Relaxed structures: Fe8Ga

In Fe8Ga, every Ga atom was replaced by Al or In. Each began in the structure of Fe8Ga, and the atoms and the lattice relaxed within its symmetry.

Fe8Ga (I4/mmm), spin-polarized, relaxed in r2SCAN:
{"group": "I4/mmm", "cell": {"a": 8.507, "c": 2.979}, "sites": [["Fe", "8h", 0.1695, 0.1695, 0.5], ["Fe", "8i", 0, 0.3335, 0], ["Ga", "2a", 0, 0, 0]]}

Fe8Ga (I4/mmm), spin-polarized, relaxed in r2SCAN+rVV10:
{"group": "I4/mmm", "cell": {"a": 8.481, "c": 2.964}, "sites": [["Fe", "8h", 0.1694, 0.1694, 0.5], ["Fe", "8i", 0, 0.3335, 0], ["Ga", "2a", 0, 0, 0]]}

Fe8In (I4/mmm), spin-polarized, relaxed in PBEsol:
{"group": "I4/mmm", "cell": {"a": 8.641, "c": 2.886}, "sites": [["Fe", "8h", 0.1772, 0.1772, 0.5], ["Fe", "8i", 0, 0.337, 0], ["In", "2a", 0, 0, 0]]}

Fe8In (I4/mmm), spin-polarized, relaxed in r2SCAN+rVV10:
{"group": "I4/mmm", "cell": {"a": 8.733, "c": 2.981}, "sites": [["Fe", "8h", 0.1772, 0.1772, 0.5], ["Fe", "8i", 0, 0.3374, 0], ["In", "2a", 0, 0, 0]]}
